Relaxed structures: LaSe

Films of LaSe with (110) faces were cut to different thicknesses. Each has the bulk's composition, and bare surfaces. The in-plane lattice was held at the bulk's, and all atoms relaxed.

The (110) surface of LaSe (Fm-3m), 4.3 Å film, relaxed in PBEsol:
4
Lattice="4.2566 0 0 0 6.0197 0 0 0 15.1284" pbc="T T F"
Se 2.128 0 6.361
La 2.128 3.01 6.823
La 0 0 8.306
Se 0 3.01 8.767

The (110) surface of LaSe (Fm-3m), 8.5 Å film, relaxed in PBEsol:
8
Lattice="4.2566 0 0 0 6.0197 0 0 0 19.3851" pbc="T T F"
Se 2.128 0 6.428
La 2.128 3.01 6.722
La 0 0 8.587
Se 0 3.01 8.669
Se 2.128 0 10.717
La 2.128 3.01 10.798
La 0 0 12.663
Se 0 3.01 12.957

The (110) surface of LaSe (Fm-3m), 12.8 Å film, relaxed in PBEsol:
12
Lattice="4.2566 0 0 0 6.0197 0 0 0 23.6418" pbc="T T F"
Se 2.128 0 6.433
La 2.128 3.01 6.732
La 0 0 8.569
Se 0 3.01 8.665
Se 2.128 0 10.747
La 2.128 3.01 10.735
La 0 0 12.907
Se 0 3.01 12.895
Se 2.128 0 14.977
La 2.128 3.01 15.073
La 0 0 16.91
Se 0 3.01 17.209

The (110) surface of LaSe (Fm-3m), 17.0 Å film, relaxed in PBEsol:
16
Lattice="4.2566 0 0 0 6.0197 0 0 0 27.8985" pbc="T T F"
Se 2.128 0 6.423
La 2.128 3.01 6.727
La 0 0 8.562
Se 0 3.01 8.663
Se 2.128 0 10.744
La 2.128 3.01 10.755
La 0 0 12.892
Se 0 3.01 12.886
Se 2.128 0 15.013
La 2.128 3.01 15.006
La 0 0 17.143
Se 0 3.01 17.154
Se 2.128 0 19.235
La 2.128 3.01 19.336
La 0 0 21.171
Se 0 3.01 21.475
